Relaxed structures: Sc2GaN3

One point defect at a time was put into strained Sc2GaN3: N vacancy (next to 3 Ga and 3 Sc); N vacancy (next to 6 Sc); Li interstitial. The perfect cell has 24 atoms. Its lattice was held, and the atoms relaxed.

Sc2GaN3 (P-3m1), under -0.5% of biaxial strain in the (0001) plane ({111} on the underlying cubic axes), relaxed in PBEsol (VASP):
{"group": "P-3m1", "cell": {"a": 3.108, "c": 7.525}, "sites": [["Ga", "1a", 0, 0, 0], ["N", "1b", 0, 0, 0.5], ["N", "2d", "1/3", "2/3", 0.1571], ["Sc", "2d", "1/3", "2/3", 0.6736]]}

A neutral N vacancy (next to 3 Ga and 3 Sc) in Sc2GaN3 (P-3m1), under -0.5% of biaxial strain in the (0001) plane ({111} on the underlying cubic axes), 24-atom cell, relaxed in PBEsol (VASP):
23
Lattice="-6.2168 0 0 3.1084 -5.3839 0 0 0 7.5251" pbc="T T T"
Ga -3.112 -5.365 0.029
Ga -4.643 -2.709 0.032
Ga -1.58 -2.709 0.032
N -0.003 -3.576 1.148
N -4.68 -0.909 1.149
N -1.544 -0.909 1.149
N -3.112 -3.593 1.154
Sc -1.559 -4.49 2.466
Sc 1.552 -4.49 2.466
Sc -3.112 -1.799 2.466
Sc -0.003 -1.798 2.504
N -1.556 -2.694 3.771
N 1.549 -2.694 3.771
N -3.112 -0.003 3.762
N -0.003 -0.006 3.771
Sc -0.003 -3.632 5.041
Sc -4.632 -0.881 5.041
Sc -1.591 -0.881 5.041
Sc -3.112 -3.593 5.051
N -1.546 -4.497 6.338
N 1.54 -4.497 6.338
N -3.112 -1.785 6.337
Ga -3.112 -0.003 7.521

A neutral N vacancy (next to 6 Sc) in Sc2GaN3 (P-3m1), under -0.5% of biaxial strain in the (0001) plane ({111} on the underlying cubic axes), 24-atom cell, relaxed in PBEsol (VASP):
{"group": "P-3m1", "cell": {"a": 6.217, "c": 7.525}, "sites": [["Ga", "1a", 0, 0, 0], ["Ga", "3e", 0, 0.5, 0], ["N", "2d", "1/3", "2/3", 0.1581], ["N", "3f", 0, 0.5, 0.5], ["N", "6i", 0.1663, 0.3325, 0.8437], ["Sc", "2d", "1/3", "2/3", 0.6686], ["Sc", "6i", 0.1702, 0.3404, 0.3219]]}

A neutral Li interstitial in Sc2GaN3 (P-3m1), under -0.5% of biaxial strain in the (0001) plane ({111} on the underlying cubic axes), 24-atom cell, relaxed in PBEsol (VASP):
{"group": "P3m1", "cell": {"a": 6.217, "c": 7.525}, "sites": [["Ga", "1c", "2/3", "1/3", 0.0037], ["Ga", "3d", 0.1499, 0.2998, 0.986], ["Li", "1b", "1/3", "2/3", 0.0737], ["N", "1a", 0, 0, 0.1514], ["N", "1b", "1/3", "2/3", 0.8375], ["N", "1c", "2/3", "1/3", 0.4972], ["N", "3d", 0.0034, 0.5017, 0.1535], ["N", "3d", 0.1659, 0.3318, 0.4996], ["N", "3d", 0.3321, 0.166, 0.8397], ["Sc", "1a", 0, 0, 0.6581], ["Sc", "1b", "1/3", "2/3", 0.3538], ["Sc", "3d", 0.3363, 0.1681, 0.3247], ["Sc", "3d", 0.5009, 0.0018, 0.6714]]}
